Relaxed structures: Ga5AlP2As4

A uniaxial stress strained Ga5AlP2As4 along [1-100]. Positive strain is tensile. Indices refer to the conventional cell of the ordered crystal (R3). The atoms and the rest of the lattice relaxed, so that the only stress is the imposed one.

Ga5AlP2As4 (R3), relaxed in HSE06 (our DFT code):
{"group": "R3", "cell": {"a": 6.851, "c": 19.546}, "sites": [["Al", "3a", 0, 0, 0.8319], ["As", "3a", 0, 0, 0.0416], ["As", "9b", 0.0002, 0.6687, 0.5421], ["Ga", "3a", 0, 0, 0.1669], ["Ga", "3a", 0, 0, 0.4965], ["Ga", "9b", 0.0092, 0.6744, 0.3349], ["P", "3a", 0, 0, 0.3744], ["P", "3a", 0, 0, 0.7096]]}

Ga5AlP2As4 (R3), relaxed in r2SCAN (our DFT code):
{"group": "R3", "cell": {"a": 6.832, "c": 19.518}, "sites": [["Al", "3a", 0, 0, 0.1681], ["As", "3a", 0, 0, 0.9583], ["As", "9b", 0.0002, 0.6687, 0.4578], ["Ga", "3a", 0, 0, 0.5035], ["Ga", "3a", 0, 0, 0.8332], ["Ga", "9b", 0.0013, 0.6588, 0.9985], ["P", "3a", 0, 0, 0.2905], ["P", "3a", 0, 0, 0.6255]]}

Ga5AlP2As4 (R3), relaxed in LDA (GPAW):
{"group": "R3", "cell": {"a": 6.793, "c": 19.399}, "sites": [["Al", "3a", 0, 0, 0.1681], ["As", "3a", 0, 0, 0.9583], ["As", "9b", 0.0021, 0.6672, 0.1245], ["Ga", "3a", 0, 0, 0.5034], ["Ga", "3a", 0, 0, 0.8331], ["Ga", "9b", 0.0015, 0.6595, 0.9986], ["P", "3a", 0, 0, 0.2902], ["P", "3a", 0, 0, 0.6257]]}

Ga5AlP2As4 (R3), relaxed in GAM (VASP):
{"group": "R3", "cell": {"a": 6.967, "c": 19.91}, "sites": [["Al", "3a", 0, 0, 0.1689], ["As", "3a", 0, 0, 0.958], ["As", "9b", 0.0027, 0.6692, 0.1248], ["Ga", "3a", 0, 0, 0.5045], ["Ga", "3a", 0, 0, 0.8328], ["Ga", "9b", 0.002, 0.6569, 0.998], ["P", "3a", 0, 0, 0.2895], ["P", "3a", 0, 0, 0.6258]]}

Ga5AlP2As4 (R3), +1.2% uniaxial strain along [1-100], relaxed in HSE06 (our DFT code):
12
Lattice="-2.0014 3.413 -6.505 4.0027 0.0001 -6.5049 -2.0014 -3.4129 -6.5049" pbc="T T T"
Al 0 0.001 -16.238
P 0.001 -0.012 -13.846
As -1.99 -1.116 -10.576
As 1.99 -1.119 -10.576
As 0 2.277 -10.576
Ga 0.001 0.002 -9.691
P -0.001 -0.012 -7.304
Ga 1.954 -1.176 -6.538
Ga -2.01 -1.083 -6.538
Ga 0.056 2.251 -6.538
Ga -0.001 0.002 -3.259
As 0 -0.014 -0.81

Ga5AlP2As4 (R3), +1.2% uniaxial strain along [1-100], relaxed in PBEsol (our DFT code):
12
Lattice="-1.9923 3.3972 -6.4816 3.9849 0.0001 -6.4816 -1.9923 -3.3969 -6.4815" pbc="T T T"
Al 0 0.002 -16.182
P 0.001 -0.013 -13.795
As -1.976 -1.112 -10.541
As 1.981 -1.108 -10.541
As -0.005 2.264 -10.541
Ga 0.001 0.002 -9.653
P -0.001 -0.012 -7.278
Ga 1.943 -1.172 -6.515
Ga -2.001 -1.075 -6.515
Ga 0.059 2.239 -6.514
Ga -0.001 0.002 -3.245
As 0 -0.014 -0.805

Ga5AlP2As4 (R3), +1.2% uniaxial strain along [1-100], relaxed in r2SCAN (our DFT code):
12
Lattice="-1.9958 3.4037 -6.4963 3.9917 0.0001 -6.4962 -1.9958 -3.4034 -6.4961" pbc="T T T"
Al 0 0.002 -16.216
P 0.001 -0.012 -13.826
As -1.983 -1.115 -10.563
As 1.985 -1.114 -10.564
As -0.002 2.27 -10.564
Ga 0.001 0.002 -9.679
P -0.001 -0.012 -7.297
Ga 1.948 -1.172 -6.527
Ga -2.003 -1.079 -6.527
Ga 0.056 2.245 -6.527
Ga -0.001 0.002 -3.253
As 0 -0.013 -0.81

Ga5AlP2As4 (R3), +1.2% uniaxial strain along [1-100], relaxed in LDA (GPAW):
12
Lattice="-1.9846 3.3831 -6.4549 3.9693 0 -6.4549 -1.9846 -3.383 -6.4548" pbc="T T T"
Al 0 0.002 -16.113
P 0.001 -0.014 -13.743
Ga -0.044 2.218 -12.939
As -1.974 -1.104 -10.496
As 1.973 -1.11 -10.496
As 0.001 2.258 -10.496
Ga 0.001 0.003 -9.619
P -0.001 -0.013 -7.247
Ga -1.993 -1.077 -6.485
Ga 0.053 2.233 -6.484
Ga -0.001 0.003 -3.235
As 0 -0.015 -0.805

Ga5AlP2As4 (R3), +1.2% uniaxial strain along [1-100], relaxed in GAM (VASP):
12
Lattice="-2.0353 3.4726 -6.628 4.0707 0.0002 -6.628 -2.0353 -3.4723 -6.6278" pbc="T T T"
Al 0 0.002 -16.529
P 0.001 -0.011 -14.127
Ga -0.061 2.265 -13.297
As 2.019 -1.154 -10.772
As -2.033 -1.127 -10.772
As 0.014 2.318 -10.772
Ga 0 0.002 -9.854
P -0.001 -0.01 -7.438
Ga -2.048 -1.086 -6.67
Ga 0.073 2.286 -6.669
Ga 0 0.002 -3.325
As 0 -0.012 -0.832

Ga5AlP2As4 (R3), +2.4% uniaxial strain along [1-100], relaxed in HSE06 (our DFT code):
12
Lattice="-2.0251 3.4006 -6.4945 4.0502 0.0001 -6.4944 -2.0251 -3.4004 -6.4943" pbc="T T T"
Al 0 0.003 -16.215
P 0.001 -0.025 -13.822
Ga -0.048 2.226 -13.024
As -2.013 -1.098 -10.556
As 2.014 -1.101 -10.556
As -0.001 2.283 -10.557
Ga 0.001 0.005 -9.678
P -0.001 -0.024 -7.291
Ga -2.033 -1.083 -6.53
Ga 0.057 2.24 -6.529
Ga -0.001 0.005 -3.256
As 0 -0.027 -0.806

Ga5AlP2As4 (R3), +2.4% uniaxial strain along [1-100], relaxed in PBEsol (our DFT code):
12
Lattice="-2.0159 3.3841 -6.4706 4.0322 0.0002 -6.4706 -2.0159 -3.3836 -6.4703" pbc="T T T"
Al 0 0.004 -16.157
P 0.002 -0.027 -13.77
Ga -0.051 2.213 -12.976
As -1.998 -1.093 -10.52
As 2.005 -1.089 -10.52
As -0.006 2.271 -10.52
Ga 0.002 0.006 -9.639
P -0.002 -0.026 -7.264
Ga -2.024 -1.075 -6.506
Ga 0.06 2.228 -6.505
Ga -0.002 0.005 -3.242
As 0 -0.029 -0.801

Ga5AlP2As4 (R3), +2.4% uniaxial strain along [1-100], relaxed in r2SCAN (our DFT code):
12
Lattice="-2.0194 3.3914 -6.4863 4.0391 0.0003 -6.4862 -2.0194 -3.3907 -6.486" pbc="T T T"
Al 0 0.004 -16.194
P 0.002 -0.025 -13.803
Ga -0.049 2.22 -13.005
As -2.006 -1.096 -10.544
As 2.009 -1.096 -10.545
As -0.003 2.276 -10.545
Ga 0.001 0.005 -9.667
P -0.001 -0.024 -7.284
Ga -2.027 -1.079 -6.519
Ga 0.057 2.233 -6.519
Ga -0.002 0.005 -3.25
As 0 -0.027 -0.807

Ga5AlP2As4 (R3), +2.4% uniaxial strain along [1-100], relaxed in LDA (GPAW):
12
Lattice="-2.0081 3.3694 -6.4432 4.0164 0.0001 -6.4432 -2.0081 -3.3692 -6.443" pbc="T T T"
Al 0 0.004 -16.087
P 0.002 -0.028 -13.716
Ga -0.045 2.206 -12.918
As -1.996 -1.084 -10.474
As 1.997 -1.09 -10.474
As -0.001 2.265 -10.474
Ga 0.002 0.006 -9.604
P -0.002 -0.027 -7.232
Ga -2.017 -1.077 -6.476
Ga 0.054 2.221 -6.474
Ga -0.002 0.006 -3.232
As 0 -0.03 -0.8

Ga5AlP2As4 (R3), +2.4% uniaxial strain along [1-100], relaxed in GAM (VASP):
12
Lattice="-2.0593 3.4616 -6.6193 4.119 0.0003 -6.6193 -2.0594 -3.461 -6.619" pbc="T T T"
Al 0 0.004 -16.51
P 0.002 -0.021 -14.107
Ga -0.063 2.254 -13.281
As -2.057 -1.11 -10.756
As 2.044 -1.138 -10.756
As 0.013 2.323 -10.756
Ga 0.001 0.005 -9.843
P -0.002 -0.021 -7.427
Ga -2.072 -1.087 -6.662
Ga 0.076 2.275 -6.662
Ga -0.001 0.005 -3.322
As 0 -0.024 -0.829

Ga5AlP2As4 (R3), +3.6% uniaxial strain along [1-100], relaxed in HSE06 (our DFT code):
12
Lattice="-2.0488 3.3881 -6.4838 4.0976 0.0002 -6.4837 -2.0488 -3.3878 -6.4836" pbc="T T T"
Al 0 0.006 -16.191
P 0.002 -0.038 -13.798
Ga -0.05 2.214 -13.005
As -2.036 -1.079 -10.536
As 2.038 -1.083 -10.536
As -0.002 2.29 -10.537
Ga 0.001 0.008 -9.665
P -0.002 -0.037 -7.277
Ga -2.057 -1.083 -6.521
Ga 0.058 2.228 -6.52
Ga -0.002 0.008 -3.253
As 0 -0.042 -0.803

Ga5AlP2As4 (R3), +3.6% uniaxial strain along [1-100], relaxed in PBEsol (our DFT code):
12
Lattice="-2.0395 3.3709 -6.4598 4.0794 0.0002 -6.4598 -2.0395 -3.3705 -6.4595" pbc="T T T"
Al 0.001 0.007 -16.134
P 0.003 -0.042 -13.745
Ga -0.053 2.199 -12.957
As -2.021 -1.072 -10.499
As 2.029 -1.07 -10.5
As -0.008 2.279 -10.5
Ga 0.003 0.01 -9.626
P -0.003 -0.04 -7.25
Ga -2.048 -1.076 -6.498
Ga 0.062 2.214 -6.496
Ga -0.003 0.01 -3.238
As 0 -0.045 -0.797

Ga5AlP2As4 (R3), +3.6% uniaxial strain along [1-100], relaxed in r2SCAN (our DFT code):
12
Lattice="-2.0431 3.3789 -6.4761 4.0864 0.0005 -6.476 -2.0431 -3.378 -6.4756" pbc="T T T"
Al 0 0.006 -16.171
P 0.002 -0.037 -13.78
Ga -0.05 2.209 -12.987
As -2.028 -1.077 -10.525
As 2.033 -1.078 -10.525
As -0.004 2.283 -10.526
Ga 0.002 0.009 -9.654
P -0.002 -0.036 -7.271
Ga -2.051 -1.079 -6.511
Ga 0.058 2.222 -6.51
Ga -0.002 0.008 -3.247
As 0 -0.041 -0.803

Ga5AlP2As4 (R3), +3.6% uniaxial strain along [1-100], relaxed in LDA (GPAW):
12
Lattice="-2.0316 3.3554 -6.4311 4.0635 0.0002 -6.4311 -2.0316 -3.355 -6.4309" pbc="T T T"
Al 0.001 0.006 -16.06
P 0.003 -0.043 -13.688
Ga -0.046 2.193 -12.896
As -2.018 -1.063 -10.451
As 2.021 -1.07 -10.452
As -0.002 2.272 -10.452
Ga 0.002 0.01 -9.589
P -0.002 -0.041 -7.216
Ga -2.04 -1.077 -6.466
Ga 0.055 2.208 -6.464
Ga -0.003 0.01 -3.228
As 0 -0.046 -0.796

Ga5AlP2As4 (R3), +3.6% uniaxial strain along [1-100], relaxed in GAM (VASP):
12
Lattice="-2.0832 3.451 -6.6116 4.1675 0.0004 -6.6117 -2.0832 -3.4502 -6.6112" pbc="T T T"
Al 0.001 0.006 -16.488
P 0.003 -0.033 -14.087
Ga -0.065 2.245 -13.271
As -2.081 -1.093 -10.742
As 2.07 -1.123 -10.738
As 0.013 2.331 -10.743
Ga 0.001 0.01 -9.838
P -0.003 -0.032 -7.42
Ga -2.095 -1.089 -6.652
Ga 0.077 2.263 -6.657
Ga 0 0.01 -3.32
As 0.001 -0.036 -0.825

Ga5AlP2As4 (R3), +3.6% uniaxial strain along [1-100], other dimensions held, relaxed in HSE06 (our DFT code):
12
Lattice="-2.0488 3.4254 -6.5153 4.0976 0 -6.5153 -2.0488 -3.4254 -6.5153" pbc="T T T"
Al 0 0.004 -16.269
P 0.002 -0.028 -13.865
Ga -0.049 2.241 -13.068
As -2.037 -1.104 -10.587
As 2.038 -1.107 -10.587
As -0.002 2.303 -10.587
Ga 0.001 0.006 -9.713
P -0.002 -0.027 -7.313
Ga -2.057 -1.093 -6.553
Ga 0.057 2.255 -6.552
Ga -0.001 0.006 -3.269
As 0 -0.031 -0.807

Ga5AlP2As4 (R3), +3.6% uniaxial strain along [1-100], other dimensions held, relaxed in PBEsol (our DFT code):
12
Lattice="-2.0397 3.41 -6.4925 4.0793 0 -6.4925 -2.0397 -3.41 -6.4925" pbc="T T T"
Al 0 0.004 -16.214
P 0.002 -0.03 -13.814
Ga -0.052 2.228 -13.022
As -2.022 -1.099 -10.552
As 2.029 -1.095 -10.552
As -0.007 2.292 -10.552
Ga 0.002 0.007 -9.676
P -0.002 -0.028 -7.288
Ga -2.048 -1.085 -6.53
Ga 0.061 2.243 -6.529
Ga -0.002 0.007 -3.255
As 0 -0.032 -0.802

Ga5AlP2As4 (R3), +3.6% uniaxial strain along [1-100], other dimensions held, relaxed in r2SCAN (our DFT code):
12
Lattice="-2.0432 3.4159 -6.5061 4.0863 0 -6.5061 -2.0432 -3.4159 -6.5061" pbc="T T T"
Al 0 0.004 -16.246
P 0.002 -0.028 -13.844
Ga -0.05 2.235 -13.047
As -2.029 -1.102 -10.573
As 2.033 -1.102 -10.573
As -0.004 2.296 -10.574
Ga 0.001 0.006 -9.701
P -0.002 -0.027 -7.306
Ga -2.051 -1.089 -6.541
Ga 0.058 2.248 -6.54
Ga -0.002 0.006 -3.263
As 0 -0.03 -0.808

Ga5AlP2As4 (R3), +3.6% uniaxial strain along [1-100], other dimensions held, relaxed in LDA (GPAW):
12
Lattice="-2.0317 3.3967 -6.4667 4.0634 0 -6.4667 -2.0317 -3.3967 -6.4667" pbc="T T T"
Al 0 0.004 -16.148
P 0.002 -0.03 -13.763
Ga -0.046 2.223 -12.968
As -2.019 -1.092 -10.509
As 2.021 -1.097 -10.509
As -0.002 2.286 -10.509
Ga 0.002 0.006 -9.644
P -0.002 -0.029 -7.258
Ga -2.04 -1.086 -6.502
Ga 0.055 2.238 -6.5
Ga -0.002 0.006 -3.246
As 0 -0.032 -0.801

Ga5AlP2As4 (R3), +3.6% uniaxial strain along [1-100], other dimensions held, relaxed in GAM (VASP):
12
Lattice="-2.0836 3.4835 -6.6367 4.1672 0 -6.6367 -2.0836 -3.4835 -6.6367" pbc="T T T"
Al 0.001 0.004 -16.549
P 0.002 -0.026 -14.139
Ga -0.065 2.267 -13.32
As -2.082 -1.114 -10.783
As 2.07 -1.143 -10.778
As 0.014 2.344 -10.782
Ga 0 0.007 -9.876
P -0.003 -0.026 -7.449
Ga -2.095 -1.097 -6.677
Ga 0.075 2.286 -6.685
Ga 0 0.009 -3.335
As 0 -0.028 -0.83
